Relaxed structures: GaVGe2

Hydrostatic pressure was applied to GaVGe2. The atoms and the lattice relaxed at each pressure.

GaVGe2 (R3m), unstable to distortion according to a learned potential, relaxed in PBE+D3(BJ) (VASP):
{"group": "R3m", "cell": {"a": 2.81, "c": 28.588}, "sites": [["Ga", "3a", 0, 0, 0.0287], ["Ge", "3a", 0, 0, 0.1768], ["Ge", "3a", 0, 0, 0.6086], ["V", "3a", 0, 0, 0.4359]]}

GaVGe2 (R3m), at 1 GPa, relaxed in PBE+D3(BJ) (VASP):
{"group": "R3m", "cell": {"a": 2.802, "c": 28.429}, "sites": [["Ga", "3a", 0, 0, 0.0286], ["Ge", "3a", 0, 0, 0.1772], ["Ge", "3a", 0, 0, 0.6082], ["V", "3a", 0, 0, 0.436]]}

GaVGe2 (R3m), at 2 GPa, relaxed in PBE+D3(BJ) (VASP):
{"group": "R3m", "cell": {"a": 2.794, "c": 28.282}, "sites": [["Ga", "3a", 0, 0, 0.9716], ["Ge", "3a", 0, 0, 0.3921], ["Ge", "3a", 0, 0, 0.8225], ["V", "3a", 0, 0, 0.5639]]}

GaVGe2 (R3m), at 3 GPa, relaxed in PBE+D3(BJ) (VASP):
{"group": "R3m", "cell": {"a": 2.787, "c": 28.144}, "sites": [["Ga", "3a", 0, 0, 0.9717], ["Ge", "3a", 0, 0, 0.3924], ["Ge", "3a", 0, 0, 0.8222], ["V", "3a", 0, 0, 0.5638]]}
